Hexagonal Sr2V3Ir from first principles

The starting structure is that of Eu2IrGa3 (P63/mmc), with Ga replaced by V, and Eu replaced by Sr.

Method
VASP relaxed the atoms and the lattice in PBE, with PBE PAW potentials (V_pv, Sr_sv, Ir), a 520 eV cutoff, Gaussian smearing of 0.1 eV and 5×5×3 k-points along the computed cell's own vectors. The spins are collinear and spin–orbit coupling is left out, so no moment has an orbital part. An atom's moment is the part within a sphere round it, so the atoms' moments needn't add up to the cell's.

Computing times, on virtual CPUs of a shared server
Method | k-points | Work | Runs | Total CPU time
PBE (VASP) | 5×5×3 | 1 cell of 12 atoms, relaxed | 7 | 5.2 h
A total includes any relaxation, mostly from another method's geometry, and further runs for band edges, spin states, other properties or references, whose cells and meshes can differ.

The PBE formation energy is against the pure elements, each relaxed by the same method, and has no fitted corrections. In a test on known compounds, such values lay typically 0.05 eV per atom from measured enthalpies, and over 0.18 in one case of ten.

Structure
The crystal is hexagonal, P63/mmc (No. 194), with a = 5.957 Å, c = 9.230 Å. These and the sites are of the conventional cell, and the computed one has 12 atoms.

Element | Site | Position | Spin moment in PBE (μB)
V | 6h | 0.2491, 0.1246, 1/4 | 0.00
Sr | 4f | 1/3, 2/3, 0.0500 | 0.00
Ir | 2a | 0, 0, 0 | 0.00

Results
Property | Method and value
Net spin moment of the 12-atom cell | PBE gives 0.00 μB
Formation energy | PBE gives 0.380 eV/atom
Volume | PBE gives 23.64 Å³ per atom

In PBE the state given has no atom with a moment of 0.1 μB or more, and no gap or one of under 0.1 eV. Its spins started with sizes of 2.5 μB on V. The crystal was first relaxed from a start with parallel spins, and two other patterns of signs were then tried at that geometry. Both ended with much the same moments as the first. An order that wasn't tried may lie lower. The relaxation kept the symmetry of the atoms and their starting spins. Any distortions of under 0.02 Å were then averaged out.

As the formation energy is positive, the crystal is unstable against its elements in this method.